Relaxed structures: W3MoSe3Te5

In W3MoSe3Te5, one Se atom in 6 (site 3 of 3) was replaced by P, I or Bi. All runs used one cell of 24 atoms, in which the atoms and the lattice relaxed.

W3MoSe3Te5 (Cm), relaxed in r2SCAN+rVV10:
{"group": "Cm", "cell": {"a": 28.491, "b": 3.447, "c": 5.971, "beta": 101.46}, "sites": [["Mo", "2a", 0.3727, 0.5, 0.5424], ["Se", "2a", 0.0666, 0, 0.7298], ["Se", "2a", 0.1846, 0, 0.8428], ["Se", "2a", 0.3154, 0.5, 0.1581], ["Te", "2a", 0.0613, 0.5, 0.2219], ["Te", "2a", 0.1902, 0.5, 0.3427], ["Te", "2a", 0.3076, 0, 0.6537], ["Te", "2a", 0.4377, 0, 0.7754], ["Te", "2a", 0.4397, 0.5, 0.2783], ["W", "2a", 0.1255, 0.5, 0.9383], ["W", "2a", 0.1258, 0, 0.4639], ["W", "2a", 0.373, 0, 0.0528]]}

W3MoSe3Te5 (Cm), relaxed in rVV10:
{"group": "Cm", "cell": {"a": 28.553, "b": 3.505, "c": 6.066, "beta": 101.56}, "sites": [["Mo", "2a", 0.1274, 0, 0.4567], ["Se", "2a", 0.1857, 0, 0.8416], ["Se", "2a", 0.3143, 0.5, 0.1574], ["Se", "2a", 0.4344, 0.5, 0.272], ["Te", "2a", 0.0594, 0, 0.7197], ["Te", "2a", 0.0614, 0.5, 0.2231], ["Te", "2a", 0.1935, 0.5, 0.3458], ["Te", "2a", 0.3089, 0, 0.658], ["Te", "2a", 0.4395, 0, 0.7798], ["W", "2a", 0.1271, 0.5, 0.9459], ["W", "2a", 0.3741, 0.5, 0.5367], ["W", "2a", 0.3744, 0, 0.0633]]}

P substituting for Se (site 3 of 3) in W3MoSe3Te5 (Cm), 1 in 6, relaxed in r2SCAN+rVV10:
24
Lattice="1.2588 -3.455 -5.841 1.2565 3.455 -5.8415 12.9009 -1.7326 5.6153" pbc="T T T"
Se 3.904 -0.004 -9.336
W 5.118 -0.005 -7.108
Te 3.129 -1.731 -6.43
Te 3.133 1.727 -6.431
Te 9.963 -0.008 -6.253
Te 6.643 -1.728 -5.654
Mo 11.499 -1.731 -4.822
W 4.444 -1.728 -4.04
W 4.449 1.726 -4.039
Se 2.646 0 -3.495
P 9.718 -1.732 -3.231
Se 9.542 1.723 -3.248
Se 5.866 -3.453 -2.812
Se 5.866 -0.004 -2.812
Te 12.974 -1.731 -2.545
W 10.895 -3.421 -2.022
W 10.893 -0.042 -2.022
W 3.862 0.003 -1.267
Te 8.705 0 -0.412
Te 5.38 -1.728 0.171
Te 12.231 -3.449 0.363
Te 12.23 -0.013 0.362
Mo 10.24 -1.731 0.99
Te 11.664 -1.731 3.284

P substituting for Se (site 3 of 3) in W3MoSe3Te5 (Cm), 1 in 6, relaxed in rVV10:
24
Lattice="1.2821 -3.5115 -5.9327 1.2816 3.5115 -5.9328 12.9462 -1.7571 5.6596" pbc="T T T"
Se 3.918 -0.003 -9.487
W 5.156 -0.006 -7.223
Te 3.133 -1.758 -6.533
Te 3.14 1.757 -6.535
Te 10.019 -0.005 -6.393
Te 6.706 -1.756 -5.739
Mo 11.577 -1.757 -4.937
W 4.467 -1.756 -4.102
W 4.473 1.754 -4.101
Se 2.635 0.002 -3.554
P 9.772 -1.756 -3.326
Se 9.586 1.755 -3.342
Se 5.916 -3.509 -2.856
Se 5.917 -0.003 -2.857
Te 13.082 -1.756 -2.626
W 10.961 -3.469 -2.099
W 10.96 -0.043 -2.098
W 3.877 0.005 -1.291
Te 8.737 0.004 -0.461
Te 5.416 -1.757 0.175
Te 12.318 -3.503 0.328
Te 12.318 -0.01 0.328
Mo 10.295 -1.756 0.963
Te 11.74 -1.756 3.295

I substituting for Se (site 3 of 3) in W3MoSe3Te5 (Cm), 1 in 6, relaxed in r2SCAN+rVV10:
24
Lattice="1.1999 -3.4538 -5.898 1.2002 3.4538 -5.898 13.1902 -1.7263 5.871" pbc="T T T"
Se 3.861 0 -9.405
W 5.092 0.001 -7.183
Te 3.116 -1.72 -6.46
Te 3.116 1.72 -6.458
Te 10.178 0.048 -6.082
Te 6.625 -1.728 -5.751
Mo 11.713 -1.726 -4.79
W 4.458 -1.729 -4.075
W 4.46 1.729 -4.073
Se 2.667 0 -3.508
I 9.582 -1.726 -3.088
Se 9.431 1.728 -3.14
Se 5.888 -3.453 -2.85
Se 5.883 -0.001 -2.847
Te 12.965 -1.726 -2.374
W 11.128 -3.791 -1.885
W 11.128 0.338 -1.885
W 3.883 -0.001 -1.28
Te 8.978 -0.047 -0.185
Te 5.424 -1.726 0.15
Te 12.44 -3.407 0.524
Te 12.44 -0.045 0.524
Mo 10.443 -1.726 1.462
Te 12.185 -1.726 3.56

I substituting for Se (site 3 of 3) in W3MoSe3Te5 (Cm), 1 in 6, relaxed in rVV10:
24
Lattice="1.2156 -3.5107 -5.9925 1.2163 3.5113 -5.9928 13.2143 -1.7543 5.9346" pbc="T T T"
Se 3.862 0.002 -9.565
W 5.122 0.003 -7.31
Te 3.114 -1.745 -6.57
Te 3.113 1.748 -6.568
Te 10.195 0.05 -6.203
Te 6.679 -1.755 -5.853
Mo 11.758 -1.756 -4.897
W 4.478 -1.757 -4.145
W 4.48 1.76 -4.143
Se 2.654 0.001 -3.573
I 9.588 -1.754 -3.164
Se 9.429 1.756 -3.213
Se 5.938 -3.509 -2.904
Se 5.932 0 -2.9
Te 13.027 -1.755 -2.439
W 11.165 -3.866 -1.937
W 11.165 0.356 -1.935
W 3.896 0 -1.311
Te 8.977 -0.048 -0.21
Te 5.462 -1.754 0.144
Te 12.501 -3.465 0.514
Te 12.503 -0.045 0.514
Mo 10.467 -1.753 1.468
Te 12.251 -1.756 3.591

Bi substituting for Se (site 3 of 3) in W3MoSe3Te5 (Cm), 1 in 6, spin-polarized, relaxed in r2SCAN+rVV10:
24
Lattice="1.2071 -3.4622 -5.8344 1.2069 3.4628 -5.8349 13.2083 -1.7325 5.8006" pbc="T T T"
Se 3.854 0.002 -9.347
W 5.077 0.005 -7.128
Te 3.102 -1.732 -6.439
Te 3.095 1.73 -6.438
Te 10.188 0.003 -5.995
Te 6.618 -1.732 -5.72
Mo 11.754 -1.729 -4.587
W 4.447 -1.733 -4.066
W 4.439 1.73 -4.067
Se 2.648 -0.004 -3.512
Bi 9.319 -1.731 -3.093
Se 9.779 1.732 -3.03
Se 5.87 -3.467 -2.845
Se 5.869 0.002 -2.845
Te 13.174 -1.731 -2.327
W 11.188 -3.485 -1.786
W 11.188 0.023 -1.788
W 3.869 -0.007 -1.293
Te 8.983 -0.003 -0.16
Te 5.419 -1.732 0.133
Te 12.523 -3.47 0.586
Te 12.521 0.008 0.586
Mo 10.535 -1.733 1.232
Te 12.009 -1.731 3.506

Bi substituting for Se (site 3 of 3) in W3MoSe3Te5 (Cm), 1 in 6, spin-polarized, relaxed in rVV10:
24
Lattice="1.2237 -3.5217 -5.9285 1.2207 3.5214 -5.9291 13.237 -1.7675 5.8656" pbc="T T T"
Se 3.858 0.006 -9.5
W 5.107 0.009 -7.247
Te 3.102 -1.759 -6.543
Te 3.092 1.761 -6.542
Te 10.212 -0.007 -6.118
Te 6.673 -1.758 -5.817
Mo 11.796 -1.772 -4.681
W 4.47 -1.759 -4.129
W 4.459 1.764 -4.131
Se 2.638 -0.001 -3.57
Bi 9.317 -1.77 -3.17
Se 9.782 1.751 -3.108
Se 5.923 -3.522 -2.893
Se 5.921 0.007 -2.893
Te 13.247 -1.769 -2.39
W 11.229 -3.559 -1.85
W 11.227 0.02 -1.849
W 3.885 -0.005 -1.318
Te 8.988 -0.013 -0.19
Te 5.462 -1.758 0.135
Te 12.578 -3.54 0.568
Te 12.578 0 0.568
Mo 10.56 -1.769 1.231
Te 12.075 -1.769 3.532
